Computed properties of FeNi5 (Pmmm)

The starting structure is that of Ni (Fm-3m), with 1/6 of the Ni replaced by Fe in one ordered arrangement.

We optimised the atoms and lattice with plane-wave PBEsol in VASP, keeping the symmetry. For comparison we relaxed it with the machine-learned potential PET-OMat-S.

Computing times, on virtual CPUs of a shared Intel Xeon server
Method | k-points | One run
PBEsol (VASP) | 15×10×5 | 2.6 min on 2 CPUs
PET-OMat-S | n/a | under 1 s on 1 CPU
One run is the wall time to compute the 6-atom cell from scratch, at fixed geometry with those k-points, plus any analysis of its bands, orbitals and charges, which differs between methods.

The density of states is a broadened average over interpolated bands, and can be 20% or more from the value at the Fermi level itself. Bulk FeNi5 was computed with parallel spins. At its relaxed geometry under PBEsol, the lower of two antiparallel starts ends about 25 meV per magnetic atom higher, and no other order was tried.

The crystal is orthorhombic (Pmmm). Its primitive cell in JSON:
{"lattice_angstrom": [[2.459, 0.0, 0.0], [0.0, 3.4751, 0.0], [0.0, 0.0, 7.3813]], "species": ["Fe", "Ni", "Ni", "Ni", "Ni", "Ni"], "fractional": [[0.5, 0.5, 0.5], [0.0, 0.0, 0.6678], [0.5, 0.5, 0.834], [0.0, 0.0, 0.0], [0.5, 0.5, 0.166], [0.0, 0.0, 0.3322]]}

Property | Method and value
Formation energy (eV/atom) | PBEsol gives −0.035, PET-OMat-S gives −0.037
Spin moment per atom (μB) | PBEsol gives 0.95
Volume per atom (Å³) | PBEsol gives 10.51, PET-OMat-S gives 10.91
Bulk modulus (GPa) | PBEsol gives 223, PET-OMat-S gives 183
Density of states at E_F (states/eV per atom) | PBEsol gives 1.15
Shear modulus (GPa) | PBEsol gives 106, PET-OMat-S gives 92
Debye temperature from elasticity (K) | PBEsol gives 515, PET-OMat-S gives 481
Highest phonon at Γ (cm⁻¹) | PBEsol gives 297, PET-OMat-S gives 283

It has no band gap in PBEsol, and the states at the Fermi level are mainly Ni d. The force field EAM disagrees on the highest TO phonon at Γ, giving 411 cm⁻¹.

At 0 K, PBEsol finds no imaginary vibration at the zone centre.